Relaxed structures: SrCuSi

In SrCuSi, every Cu atom was replaced by Li, Zn, Ag or Au. Each began in the structure of SrCuSi, and the atoms and the lattice relaxed within its symmetry.

SrCuSi (P63/mmc), relaxed in r2SCAN-L (VASP):
{"group": "P6_3/mmc", "cell": {"a": 4.098, "c": 9.338}, "sites": [["Cu", "2c", "1/3", "2/3", 0.25], ["Si", "2d", "1/3", "2/3", 0.75], ["Sr", "2a", 0, 0, 0]]}

SrCuSi (P63/mmc), relaxed in HISS (our DFT code):
{"group": "P6_3/mmc", "cell": {"a": 4.111, "c": 9.392}, "sites": [["Cu", "2c", "1/3", "2/3", 0.25], ["Si", "2d", "1/3", "2/3", 0.75], ["Sr", "2a", 0, 0, 0]]}

SrLiSi (P63/mmc), unstable to distortion according to a learned potential, relaxed in PBEsol (our DFT code):
{"group": "P6_3/mmc", "cell": {"a": 4.699, "c": 7.508}, "sites": [["Li", "2c", "1/3", "2/3", 0.25], ["Si", "2d", "1/3", "2/3", 0.75], ["Sr", "2a", 0, 0, 0]]}

SrLiSi (P63/mmc), unstable to distortion according to a learned potential, relaxed in r2SCAN+SOC (our DFT code):
{"group": "P6_3/mmc", "cell": {"a": 4.716, "c": 7.802}, "sites": [["Li", "2c", "1/3", "2/3", 0.25], ["Si", "2d", "1/3", "2/3", 0.75], ["Sr", "2a", 0, 0, 0]]}

SrLiSi (P63/mmc), unstable to distortion according to a learned potential, relaxed in r2SCAN-L (VASP):
{"group": "P6_3/mmc", "cell": {"a": 4.65, "c": 7.916}, "sites": [["Li", "2c", "1/3", "2/3", 0.25], ["Si", "2d", "1/3", "2/3", 0.75], ["Sr", "2a", 0, 0, 0]]}

SrLiSi (P63/mmc), unstable to distortion according to a learned potential, relaxed in HISS (our DFT code):
{"group": "P6_3/mmc", "cell": {"a": 4.768, "c": 7.542}, "sites": [["Li", "2c", "1/3", "2/3", 0.25], ["Si", "2d", "1/3", "2/3", 0.75], ["Sr", "2a", 0, 0, 0]]}

SrLiSi (P63/mmc), unstable to distortion according to a learned potential, relaxed in HSE06 (our DFT code):
{"group": "P6_3/mmc", "cell": {"a": 4.756, "c": 7.567}, "sites": [["Li", "2c", "1/3", "2/3", 0.25], ["Si", "2d", "1/3", "2/3", 0.75], ["Sr", "2a", 0, 0, 0]]}

SrZnSi (P63/mmc), relaxed in r2SCAN-L (VASP):
{"group": "P6_3/mmc", "cell": {"a": 4.27, "c": 8.963}, "sites": [["Si", "2d", "1/3", "2/3", 0.75], ["Sr", "2a", 0, 0, 0], ["Zn", "2c", "1/3", "2/3", 0.25]]}

SrAgSi (P63/mmc), relaxed in r2SCAN+SOC (our DFT code):
{"group": "P6_3/mmc", "cell": {"a": 4.336, "c": 9.301}, "sites": [["Ag", "2c", "1/3", "2/3", 0.25], ["Si", "2d", "1/3", "2/3", 0.75], ["Sr", "2a", 0, 0, 0]]}

SrAgSi (P63/mmc), relaxed in r2SCAN-L (VASP):
{"group": "P6_3/mmc", "cell": {"a": 4.362, "c": 9.212}, "sites": [["Ag", "2c", "1/3", "2/3", 0.25], ["Si", "2d", "1/3", "2/3", 0.75], ["Sr", "2a", 0, 0, 0]]}

SrAgSi (P63/mmc), relaxed in HISS (our DFT code):
{"group": "P6_3/mmc", "cell": {"a": 4.349, "c": 9.332}, "sites": [["Ag", "2c", "1/3", "2/3", 0.25], ["Si", "2d", "1/3", "2/3", 0.75], ["Sr", "2a", 0, 0, 0]]}

SrAuSi (P63/mmc), relaxed in r2SCAN+SOC (our DFT code):
{"group": "P6_3/mmc", "cell": {"a": 4.258, "c": 9.338}, "sites": [["Au", "2c", "1/3", "2/3", 0.25], ["Si", "2d", "1/3", "2/3", 0.75], ["Sr", "2a", 0, 0, 0]]}

SrAuSi (P63/mmc), relaxed in r2SCAN-L (VASP):
{"group": "P6_3/mmc", "cell": {"a": 4.296, "c": 9.282}, "sites": [["Au", "2c", "1/3", "2/3", 0.25], ["Si", "2d", "1/3", "2/3", 0.75], ["Sr", "2a", 0, 0, 0]]}

SrAuSi (P63/mmc), relaxed in HISS (our DFT code):
{"group": "P6_3/mmc", "cell": {"a": 4.256, "c": 9.416}, "sites": [["Au", "2c", "1/3", "2/3", 0.25], ["Si", "2d", "1/3", "2/3", 0.75], ["Sr", "2a", 0, 0, 0]]}

SrAuSi (P63/mmc), relaxed in HSE06 (our DFT code):
{"group": "P6_3/mmc", "cell": {"a": 4.265, "c": 9.417}, "sites": [["Au", "2c", "1/3", "2/3", 0.25], ["Si", "2d", "1/3", "2/3", 0.75], ["Sr", "2a", 0, 0, 0]]}

SrAgSi (P63/mmc), held on the lattice of SrCuSi, relaxed in r2SCAN (our DFT code):
{"group": "P6_3/mmc", "cell": {"a": 4.083, "c": 9.408}, "sites": [["Ag", "2c", "1/3", "2/3", 0.25], ["Si", "2d", "1/3", "2/3", 0.75], ["Sr", "2a", 0, 0, 0]]}

SrAgSi (P63/mmc), held on the lattice of SrCuSi, relaxed in PBEsol (our DFT code):
{"group": "P6_3/mmc", "cell": {"a": 4.054, "c": 9.269}, "sites": [["Ag", "2c", "1/3", "2/3", 0.25], ["Si", "2d", "1/3", "2/3", 0.75], ["Sr", "2a", 0, 0, 0]]}

SrAgSi (P63/mmc), held on the lattice of SrCuSi, relaxed in r2SCAN+SOC (our DFT code):
{"group": "P6_3/mmc", "cell": {"a": 4.084, "c": 9.4}, "sites": [["Ag", "2c", "1/3", "2/3", 0.25], ["Si", "2d", "1/3", "2/3", 0.75], ["Sr", "2a", 0, 0, 0]]}

SrAgSi (P63/mmc), held on the lattice of SrCuSi, relaxed in r2SCAN-L (VASP):
{"group": "P6_3/mmc", "cell": {"a": 4.099, "c": 9.341}, "sites": [["Ag", "2c", "1/3", "2/3", 0.25], ["Si", "2d", "1/3", "2/3", 0.75], ["Sr", "2a", 0, 0, 0]]}

SrAgSi (P63/mmc), held on the lattice of SrCuSi, relaxed in HISS (our DFT code):
{"group": "P6_3/mmc", "cell": {"a": 4.111, "c": 9.39}, "sites": [["Ag", "2c", "1/3", "2/3", 0.25], ["Si", "2d", "1/3", "2/3", 0.75], ["Sr", "2a", 0, 0, 0]]}

SrAgSi (P63/mmc), held on the lattice of SrCuSi, relaxed in HSE06 (our DFT code):
{"group": "P6_3/mmc", "cell": {"a": 4.115, "c": 9.397}, "sites": [["Ag", "2c", "1/3", "2/3", 0.25], ["Si", "2d", "1/3", "2/3", 0.75], ["Sr", "2a", 0, 0, 0]]}
